Mg3LaY2Zn6In3 (C2)

Mg3LaY2Zn6In3 was built from MgLaZn2In (I-4m2) by rearranging the Mg and In atoms into a pattern of space group F222, then replacing 66.7% of the La by Y in an ordered pattern.

Method
The geometry is from r2SCAN (VASP, 450 eV cutoff) under symmetry constraints. Values from PBEsol (VASP) and the machine-learned potential MACE-MPA-0 follow a separate relaxation.

Computing times, on virtual CPUs of a shared Intel Xeon server
Method | k-points | One run
r2SCAN (VASP) | 5×5×5 | not given
r2SCAN (GPAW) | 5×5×5 | 42 min on 8 CPUs
PBEsol (VASP) | 5×5×5 | not given
MACE-MPA-0 | n/a | under 1 s on 1 CPU
One run is the wall time to compute the 15-atom cell from scratch, at fixed geometry with those k-points, plus any analysis of its bands, orbitals and charges, which differs between methods.

The density of states is a broadened average over interpolated bands, and can be 20% or more from the value at the Fermi level itself.

Structure
{"space_group": "C2 (No. 5)", "abc_angstrom": [6.099, 18.442, 6.463], "angles": [90, 117.93, 90], "sites": [["Mg", "2b", 0, 0.0819, 0.5], ["Mg", "2b", 0, 0.417, 0.5], ["In", "2b", 0, 0.7517, 0.5], ["Zn", "4c", 0.1039, 0.4985, 0.2057], ["Zn", "4c", 0.113, 0.8353, 0.2075], ["Zn", "4c", 0.0985, 0.166, 0.2108], ["In", "2b", 0, 0.5801, 0.5], ["In", "2b", 0, 0.9184, 0.5], ["Mg", "2b", 0, 0.2511, 0.5], ["Y", "2a", 0, 0.9995, 0], ["Y", "2a", 0, 0.3336, 0], ["La", "2a", 0, 0.6669, 0]]}

Properties
Method | Formation energy (eV/atom) | Volume per atom (Å³) | Bulk modulus (GPa) | Density of states within 0.4 eV of E_F (states/eV per atom)
r2SCAN | −0.375 | 21.41 | n/a | 0.45
PBEsol | −0.316 | 20.93 | n/a | 0.50
MACE-MPA-0 | −0.313 | 21.85 | 62 | n/a

It has no band gap in r2SCAN.

Stability
At 0 K, MACE-MPA-0 finds no imaginary vibration in a supercell of 60 atoms.